Relaxed structures: ZrPtSn

A uniaxial stress strained ZrPtSn along [001]. Positive strain is tensile. The atoms and the rest of the lattice relaxed, so that the only stress is the imposed one.

ZrPtSn (F-43m), relaxed in WC (GPAW):
{"group": "F-43m", "cell": {"a": 6.339}, "sites": [["Pt", "4c", 0.25, 0.25, 0.25], ["Sn", "4b", 0, 0, 0.5], ["Zr", "4a", 0, 0, 0]]}

ZrPtSn (F-43m), relaxed in BEEF-vdW (VASP):
{"group": "F-43m", "cell": {"a": 6.435}, "sites": [["Pt", "4c", 0.25, 0.25, 0.25], ["Sn", "4b", 0, 0, 0.5], ["Zr", "4a", 0, 0, 0]]}

ZrPtSn (F-43m), relaxed in HSE06 (VASP):
{"group": "F-43m", "cell": {"a": 6.357}, "sites": [["Pt", "4d", 0.25, 0.25, 0.75], ["Sn", "4b", 0, 0, 0.5], ["Zr", "4a", 0, 0, 0]]}

ZrPtSn (F-43m), -3% uniaxial strain along [001], relaxed in r2SCAN (VASP):
{"group": "I-4m2", "cell": {"a": 4.556, "c": 6.189}, "sites": [["Pt", "2d", 0, 0.5, 0.75], ["Sn", "2b", 0, 0, 0.5], ["Zr", "2a", 0, 0, 0]]}

ZrPtSn (F-43m), -3% uniaxial strain along [001], relaxed in PBEsol (Quantum ESPRESSO):
{"group": "I-4m2", "cell": {"a": 4.521, "c": 6.141}, "sites": [["Pt", "2d", 0, 0.5, 0.75], ["Sn", "2b", 0, 0, 0.5], ["Zr", "2a", 0, 0, 0]]}

ZrPtSn (F-43m), -3% uniaxial strain along [001], relaxed in WC (GPAW):
{"group": "I-4m2", "cell": {"a": 4.527, "c": 6.148}, "sites": [["Pt", "2d", 0, 0.5, 0.75], ["Sn", "2b", 0, 0, 0.5], ["Zr", "2a", 0, 0, 0]]}

ZrPtSn (F-43m), -3% uniaxial strain along [001], relaxed in BEEF-vdW (VASP):
{"group": "I-4m2", "cell": {"a": 4.595, "c": 6.241}, "sites": [["Pt", "2c", 0, 0.5, 0.25], ["Sn", "2b", 0, 0, 0.5], ["Zr", "2a", 0, 0, 0]]}

ZrPtSn (F-43m), -3% uniaxial strain along [001], relaxed in HSE06 (VASP):
{"group": "I-4m2", "cell": {"a": 4.538, "c": 6.167}, "sites": [["Pt", "2d", 0, 0.5, 0.75], ["Sn", "2b", 0, 0, 0.5], ["Zr", "2a", 0, 0, 0]]}

ZrPtSn (F-43m), -1.5% uniaxial strain along [001], relaxed in r2SCAN (VASP):
{"group": "I-4m2", "cell": {"a": 4.533, "c": 6.285}, "sites": [["Pt", "2c", 0, 0.5, 0.25], ["Sn", "2b", 0, 0, 0.5], ["Zr", "2a", 0, 0, 0]]}

ZrPtSn (F-43m), -1.5% uniaxial strain along [001], relaxed in PBEsol (Quantum ESPRESSO):
{"group": "I-4m2", "cell": {"a": 4.499, "c": 6.236}, "sites": [["Pt", "2d", 0, 0.5, 0.75], ["Sn", "2b", 0, 0, 0.5], ["Zr", "2a", 0, 0, 0]]}

ZrPtSn (F-43m), -1.5% uniaxial strain along [001], relaxed in WC (GPAW):
{"group": "I-4m2", "cell": {"a": 4.504, "c": 6.243}, "sites": [["Pt", "2d", 0, 0.5, 0.75], ["Sn", "2b", 0, 0, 0.5], ["Zr", "2a", 0, 0, 0]]}

ZrPtSn (F-43m), -1.5% uniaxial strain along [001], relaxed in BEEF-vdW (VASP):
{"group": "I-4m2", "cell": {"a": 4.572, "c": 6.338}, "sites": [["Pt", "2d", 0, 0.5, 0.75], ["Sn", "2b", 0, 0, 0.5], ["Zr", "2a", 0, 0, 0]]}

ZrPtSn (F-43m), -1.5% uniaxial strain along [001], relaxed in HSE06 (VASP):
{"group": "I-4m2", "cell": {"a": 4.517, "c": 6.262}, "sites": [["Pt", "2d", 0, 0.5, 0.75], ["Sn", "2b", 0, 0, 0.5], ["Zr", "2a", 0, 0, 0]]}

ZrPtSn (F-43m), +1.5% uniaxial strain along [001], relaxed in r2SCAN (VASP):
{"group": "I-4m2", "cell": {"a": 4.49, "c": 6.476}, "sites": [["Pt", "2d", 0, 0.5, 0.75], ["Sn", "2b", 0, 0, 0.5], ["Zr", "2a", 0, 0, 0]]}

ZrPtSn (F-43m), +1.5% uniaxial strain along [001], relaxed in PBEsol (Quantum ESPRESSO):
{"group": "I-4m2", "cell": {"a": 4.455, "c": 6.426}, "sites": [["Pt", "2d", 0, 0.5, 0.75], ["Sn", "2b", 0, 0, 0.5], ["Zr", "2a", 0, 0, 0]]}

ZrPtSn (F-43m), +1.5% uniaxial strain along [001], relaxed in WC (GPAW):
{"group": "I-4m2", "cell": {"a": 4.46, "c": 6.434}, "sites": [["Pt", "2d", 0, 0.5, 0.75], ["Sn", "2b", 0, 0, 0.5], ["Zr", "2a", 0, 0, 0]]}

ZrPtSn (F-43m), +1.5% uniaxial strain along [001], relaxed in BEEF-vdW (VASP):
{"group": "I-4m2", "cell": {"a": 4.528, "c": 6.531}, "sites": [["Pt", "2d", 0, 0.5, 0.75], ["Sn", "2b", 0, 0, 0.5], ["Zr", "2a", 0, 0, 0]]}

ZrPtSn (F-43m), +1.5% uniaxial strain along [001], relaxed in HSE06 (VASP):
{"group": "I-4m2", "cell": {"a": 4.474, "c": 6.453}, "sites": [["Pt", "2d", 0, 0.5, 0.75], ["Sn", "2b", 0, 0, 0.5], ["Zr", "2a", 0, 0, 0]]}

ZrPtSn (F-43m), +3% uniaxial strain along [001], relaxed in r2SCAN (VASP):
{"group": "I-4m2", "cell": {"a": 4.47, "c": 6.572}, "sites": [["Pt", "2d", 0, 0.5, 0.75], ["Sn", "2b", 0, 0, 0.5], ["Zr", "2a", 0, 0, 0]]}

ZrPtSn (F-43m), +3% uniaxial strain along [001], relaxed in PBEsol (Quantum ESPRESSO):
{"group": "I-4m2", "cell": {"a": 4.435, "c": 6.521}, "sites": [["Pt", "2d", 0, 0.5, 0.75], ["Sn", "2b", 0, 0, 0.5], ["Zr", "2a", 0, 0, 0]]}

ZrPtSn (F-43m), +3% uniaxial strain along [001], relaxed in WC (GPAW):
{"group": "I-4m2", "cell": {"a": 4.439, "c": 6.529}, "sites": [["Pt", "2d", 0, 0.5, 0.75], ["Sn", "2b", 0, 0, 0.5], ["Zr", "2a", 0, 0, 0]]}

ZrPtSn (F-43m), +3% uniaxial strain along [001], relaxed in BEEF-vdW (VASP):
{"group": "I-4m2", "cell": {"a": 4.507, "c": 6.628}, "sites": [["Pt", "2d", 0, 0.5, 0.75], ["Sn", "2b", 0, 0, 0.5], ["Zr", "2a", 0, 0, 0]]}

ZrPtSn (F-43m), +3% uniaxial strain along [001], relaxed in HSE06 (VASP):
{"group": "I-4m2", "cell": {"a": 4.455, "c": 6.548}, "sites": [["Pt", "2d", 0, 0.5, 0.75], ["Sn", "2b", 0, 0, 0.5], ["Zr", "2a", 0, 0, 0]]}

ZrPtSn (F-43m), +3% uniaxial strain along [001], other dimensions held, relaxed in r2SCAN (VASP):
{"group": "I-4m2", "cell": {"a": 4.512, "c": 6.572}, "sites": [["Pt", "2d", 0, 0.5, 0.75], ["Sn", "2b", 0, 0, 0.5], ["Zr", "2a", 0, 0, 0]]}

ZrPtSn (F-43m), +3% uniaxial strain along [001], other dimensions held, relaxed in PBEsol (Quantum ESPRESSO):
{"group": "I-4m2", "cell": {"a": 4.477, "c": 6.521}, "sites": [["Pt", "2d", 0, 0.5, 0.75], ["Sn", "2b", 0, 0, 0.5], ["Zr", "2a", 0, 0, 0]]}

ZrPtSn (F-43m), +3% uniaxial strain along [001], other dimensions held, relaxed in WC (GPAW):
{"group": "I-4m2", "cell": {"a": 4.482, "c": 6.529}, "sites": [["Pt", "2d", 0, 0.5, 0.75], ["Sn", "2b", 0, 0, 0.5], ["Zr", "2a", 0, 0, 0]]}

ZrPtSn (F-43m), +3% uniaxial strain along [001], other dimensions held, relaxed in BEEF-vdW (VASP):
{"group": "I-4m2", "cell": {"a": 4.55, "c": 6.628}, "sites": [["Pt", "2d", 0, 0.5, 0.75], ["Sn", "2b", 0, 0, 0.5], ["Zr", "2a", 0, 0, 0]]}

ZrPtSn (F-43m), +3% uniaxial strain along [001], other dimensions held, relaxed in HSE06 (VASP):
{"group": "I-4m2", "cell": {"a": 4.495, "c": 6.548}, "sites": [["Pt", "2d", 0, 0.5, 0.75], ["Sn", "2b", 0, 0, 0.5], ["Zr", "2a", 0, 0, 0]]}
